Relaxed structures: ScAgCuAl

In ScAgCuAl, one Al atom in 8 was replaced by Cd or Pb. All runs used one cell of 32 atoms, in which the atoms and the lattice relaxed.

Cd substituting for Al in ScAgCuAl (F-43m), 1 in 8, relaxed in r2SCAN (VASP):
{"group": "F-43m", "cell": {"a": 12.8}, "sites": [["Ag", "16e", 0.1218, 0.1218, 0.8782], ["Ag", "16e", 0.1251, 0.1251, 0.3749], ["Al", "4c", 0.25, 0.25, 0.25], ["Al", "24f", 0, 0, 0.2506], ["Cd", "4d", 0.25, 0.25, 0.75], ["Cu", "16e", 0.1214, 0.1214, 0.6214], ["Cu", "16e", 0.1249, 0.1249, 0.1249], ["Sc", "4a", 0, 0, 0], ["Sc", "4b", 0, 0, 0.5], ["Sc", "24g", 0.0003, 0.25, 0.75]]}

Cd substituting for Al in ScAgCuAl (F-43m), 1 in 8, relaxed in PBEsol (VASP):
{"group": "F-43m", "cell": {"a": 12.713}, "sites": [["Ag", "16e", 0.1219, 0.1219, 0.8781], ["Ag", "16e", 0.1251, 0.1251, 0.3749], ["Al", "4c", 0.25, 0.25, 0.25], ["Al", "24f", 0, 0, 0.2506], ["Cd", "4d", 0.25, 0.25, 0.75], ["Cu", "16e", 0.1217, 0.1217, 0.6217], ["Cu", "16e", 0.125, 0.125, 0.125], ["Sc", "4a", 0, 0, 0], ["Sc", "4b", 0, 0, 0.5], ["Sc", "24g", 0.0006, 0.25, 0.75]]}

Pb substituting for Al in ScAgCuAl (F-43m), 1 in 8, relaxed in r2SCAN (VASP):
{"group": "F-43m", "cell": {"a": 12.84}, "sites": [["Ag", "16e", 0.119, 0.119, 0.881], ["Ag", "16e", 0.1255, 0.1255, 0.3745], ["Al", "4c", 0.25, 0.25, 0.25], ["Al", "24f", 0, 0, 0.2511], ["Cu", "16e", 0.1185, 0.1185, 0.6185], ["Cu", "16e", 0.1254, 0.1254, 0.1254], ["Pb", "4d", 0.25, 0.25, 0.75], ["Sc", "4a", 0, 0, 0], ["Sc", "4b", 0, 0, 0.5], ["Sc", "24g", 0.0004, 0.25, 0.75]]}

Pb substituting for Al in ScAgCuAl (F-43m), 1 in 8, relaxed in PBEsol (VASP):
{"group": "F-43m", "cell": {"a": 12.753}, "sites": [["Ag", "16e", 0.1192, 0.1192, 0.8808], ["Ag", "16e", 0.1255, 0.1255, 0.3745], ["Al", "4c", 0.25, 0.25, 0.25], ["Al", "24f", 0, 0, 0.251], ["Cu", "16e", 0.1187, 0.1187, 0.6187], ["Cu", "16e", 0.1254, 0.1254, 0.1254], ["Pb", "4d", 0.25, 0.25, 0.75], ["Sc", "4a", 0, 0, 0], ["Sc", "4b", 0, 0, 0.5], ["Sc", "24g", 0.0006, 0.25, 0.75]]}
